InCdBi (Pnma)

InCdBi was derived from InSnBi (Pnma) by replacing Sn by Cd.

VASP relaxed the cell in r2SCAN, with PBE PAW potentials (Cd, In_d, Bi_d), a 500 eV cutoff, Gaussian smearing of 0.1 eV. That geometry also served for TM (VASP). A copy was also relaxed with PBEsol (GPAW) and the machine-learned potential MACE-MPA-0.

Computing times, on virtual CPUs of a shared Intel Xeon server
Method | k-points | One run
r2SCAN (VASP) | 4×10×3 | not given
r2SCAN (GPAW) | 4×10×3 | 19 min on 8 CPUs
PBEsol (GPAW) | 4×10×3 | 2.8 min on 6 CPUs
TM (VASP) | 4×10×3 | not given
MACE-MPA-0 | n/a | under 1 s on 1 CPU
One run is the wall time to compute the 12-atom cell from scratch, at fixed geometry with those k-points, plus any analysis of its bands, orbitals and charges, which differs between methods.

A machine-learned potential finds that this structure, once disturbed, distorts and gains at least 24 meV per atom. TM is Tao and Mo's meta-GGA, which comes from an expansion of the density matrix. The density of states is a broadened average over interpolated bands, and can be 20% or more from the value at the Fermi level itself.

The crystal is orthorhombic (Pnma). Its primitive cell in fractional coordinates:
a, b, c = 9.567, 3.232, 10.787 Å; α, β, γ = 90°, 90°, 90°
In 0.5678 0.25 0.62
In 0.4322 0.75 0.38
In 0.9322 0.75 0.12
In 0.0678 0.25 0.88
Cd 0.6265 0.25 0.1812
Cd 0.3735 0.75 0.8188
Cd 0.8735 0.75 0.6812
Cd 0.1265 0.25 0.3188
Bi 0.8215 0.25 0.4091
Bi 0.1785 0.75 0.5909
Bi 0.6785 0.75 0.9091
Bi 0.3215 0.25 0.0909

At 0 K, MACE-MPA-0 finds no imaginary vibration in a supercell of 48 atoms. In r2SCAN it is unstable against its elements.

Formation energy (eV/atom): r2SCAN gives 0.083, PBEsol gives 0.060, MACE-MPA-0 gives 0.032
Volume per atom (Å³): r2SCAN gives 27.79, PBEsol gives 26.45, MACE-MPA-0 gives 28.92
Bulk modulus (GPa): MACE-MPA-0 gives 34
Density of states within 0.4 eV of E_F (states/eV per atom): r2SCAN gives 0.41, PBEsol gives 0.43, TM gives 0.45

It has no band gap in r2SCAN. With 5×13×4 k-points in place of 4×10×3, r2SCAN gives a density of states within 0.4 eV of E_F of 0.45 states/eV per atom.